Relaxed structures: Cd2SnSiAs4

In Cd2SnSiAs4, every As atom was replaced by P, Sb or Bi. Each began in the structure of Cd2SnSiAs4, and the atoms and the lattice relaxed within its symmetry.

Cd2SnSiAs4 (I-42m), relaxed in SG4 (VASP):
{"group": "I-42m", "cell": {"a": 5.809, "c": 12.182}, "sites": [["As", "8i", 0.2287, 0.2287, 0.6194], ["Cd", "4d", 0, 0.5, 0.25], ["Si", "2b", 0, 0, 0.5], ["Sn", "2a", 0, 0, 0]]}

Cd2SnSiAs4 (I-42m), relaxed in r2SCAN+SOC (our DFT code):
{"group": "I-42m", "cell": {"a": 5.829, "c": 12.269}, "sites": [["As", "8i", 0.2289, 0.2289, 0.6184], ["Cd", "4d", 0, 0.5, 0.25], ["Si", "2b", 0, 0, 0.5], ["Sn", "2a", 0, 0, 0]]}

Cd2SnSiP4 (I-42m), relaxed in PBEsol (our DFT code):
{"group": "I-42m", "cell": {"a": 5.578, "c": 11.759}, "sites": [["Cd", "4d", 0, 0.5, 0.25], ["P", "8i", 0.2278, 0.2278, 0.6177], ["Si", "2b", 0, 0, 0.5], ["Sn", "2a", 0, 0, 0]]}

Cd2SnSiP4 (I-42m), relaxed in SG4 (VASP):
{"group": "I-42m", "cell": {"a": 5.556, "c": 11.788}, "sites": [["Cd", "4d", 0, 0.5, 0.25], ["P", "8i", 0.2276, 0.2276, 0.617], ["Si", "2b", 0, 0, 0.5], ["Sn", "2a", 0, 0, 0]]}

Cd2SnSiP4 (I-42m), relaxed in r2SCAN+SOC (our DFT code):
{"group": "I-42m", "cell": {"a": 5.592, "c": 11.886}, "sites": [["Cd", "4d", 0, 0.5, 0.25], ["P", "8i", 0.2278, 0.2278, 0.6162], ["Si", "2b", 0, 0, 0.5], ["Sn", "2a", 0, 0, 0]]}

Cd2SnSiP4 (I-42m), relaxed in HSE06 (our DFT code):
{"group": "I-42m", "cell": {"a": 5.587, "c": 11.906}, "sites": [["Cd", "4d", 0, 0.5, 0.25], ["P", "8i", 0.2283, 0.2283, 0.6157], ["Si", "2b", 0, 0, 0.5], ["Sn", "2a", 0, 0, 0]]}

Cd2SnSiSb4 (I-42m), relaxed in PBEsol (our DFT code):
{"group": "I-42m", "cell": {"a": 6.314, "c": 12.836}, "sites": [["Cd", "4d", 0, 0.5, 0.25], ["Sb", "8i", 0.2316, 0.2316, 0.6236], ["Si", "2b", 0, 0, 0.5], ["Sn", "2a", 0, 0, 0]]}

Cd2SnSiSb4 (I-42m), relaxed in SG4 (VASP):
{"group": "I-42m", "cell": {"a": 6.302, "c": 12.842}, "sites": [["Cd", "4d", 0, 0.5, 0.25], ["Sb", "8i", 0.2315, 0.2315, 0.6234], ["Si", "2b", 0, 0, 0.5], ["Sn", "2a", 0, 0, 0]]}

Cd2SnSiSb4 (I-42m), relaxed in r2SCAN+SOC (our DFT code):
{"group": "I-42m", "cell": {"a": 6.342, "c": 12.974}, "sites": [["Cd", "4d", 0, 0.5, 0.25], ["Sb", "8i", 0.2317, 0.2317, 0.6225], ["Si", "2b", 0, 0, 0.5], ["Sn", "2a", 0, 0, 0]]}

Cd2SnSiSb4 (I-42m), relaxed in HSE06 (our DFT code):
{"group": "I-42m", "cell": {"a": 6.325, "c": 12.998}, "sites": [["Cd", "4d", 0, 0.5, 0.25], ["Sb", "8i", 0.232, 0.232, 0.6218], ["Si", "2b", 0, 0, 0.5], ["Sn", "2a", 0, 0, 0]]}

Cd2SnSiBi4 (I-42m), relaxed in PBEsol (our DFT code):
{"group": "I-42m", "cell": {"a": 6.529, "c": 13.228}, "sites": [["Bi", "8i", 0.2325, 0.2325, 0.6245], ["Cd", "4d", 0, 0.5, 0.25], ["Si", "2b", 0, 0, 0.5], ["Sn", "2a", 0, 0, 0]]}

Cd2SnSiBi4 (I-42m), relaxed in SG4 (VASP):
{"group": "I-42m", "cell": {"a": 6.515, "c": 13.25}, "sites": [["Bi", "8i", 0.232, 0.232, 0.624], ["Cd", "4d", 0, 0.5, 0.25], ["Si", "2b", 0, 0, 0.5], ["Sn", "2a", 0, 0, 0]]}

Cd2SnSiBi4 (I-42m), relaxed in r2SCAN+SOC (our DFT code):
{"group": "I-42m", "cell": {"a": 6.603, "c": 13.35}, "sites": [["Bi", "8i", 0.2328, 0.2328, 0.6233], ["Cd", "4d", 0, 0.5, 0.25], ["Si", "2b", 0, 0, 0.5], ["Sn", "2a", 0, 0, 0]]}

Cd2SnSiBi4 (I-42m), relaxed in HSE06 (our DFT code):
{"group": "I-42m", "cell": {"a": 6.549, "c": 13.349}, "sites": [["Bi", "8i", 0.2326, 0.2326, 0.6232], ["Cd", "4d", 0, 0.5, 0.25], ["Si", "2b", 0, 0, 0.5], ["Sn", "2a", 0, 0, 0]]}

Cd2SnSiBi4 (I-42m), relaxed in LDA (CP2K):
{"group": "I-42m", "cell": {"a": 6.451, "c": 13.094}, "sites": [["Bi", "8i", 0.2339, 0.2339, 0.6243], ["Cd", "4d", 0, 0.5, 0.25], ["Si", "2b", 0, 0, 0.5], ["Sn", "2a", 0, 0, 0]]}

Cd2SnSiP4 (I-42m), held on the lattice of Cd2SnSiAs4, relaxed in r2SCAN (our DFT code):
{"group": "I-42m", "cell": {"a": 5.83, "c": 12.276}, "sites": [["Cd", "4d", 0, 0.5, 0.25], ["P", "8i", 0.2269, 0.2269, 0.6155], ["Si", "2b", 0, 0, 0.5], ["Sn", "2a", 0, 0, 0]]}

Cd2SnSiP4 (I-42m), held on the lattice of Cd2SnSiAs4, relaxed in PBEsol (our DFT code):
{"group": "I-42m", "cell": {"a": 5.823, "c": 12.148}, "sites": [["Cd", "4d", 0, 0.5, 0.25], ["P", "8i", 0.227, 0.227, 0.6171], ["Si", "2b", 0, 0, 0.5], ["Sn", "2a", 0, 0, 0]]}

Cd2SnSiP4 (I-42m), held on the lattice of Cd2SnSiAs4, relaxed in SG4 (VASP):
{"group": "I-42m", "cell": {"a": 5.809, "c": 12.182}, "sites": [["Cd", "4d", 0, 0.5, 0.25], ["P", "8i", 0.2267, 0.2267, 0.6163], ["Si", "2b", 0, 0, 0.5], ["Sn", "2a", 0, 0, 0]]}

Cd2SnSiP4 (I-42m), held on the lattice of Cd2SnSiAs4, relaxed in HSE06 (our DFT code):
{"group": "I-42m", "cell": {"a": 5.828, "c": 12.292}, "sites": [["Cd", "4d", 0, 0.5, 0.25], ["P", "8i", 0.2277, 0.2277, 0.6148], ["Si", "2b", 0, 0, 0.5], ["Sn", "2a", 0, 0, 0]]}
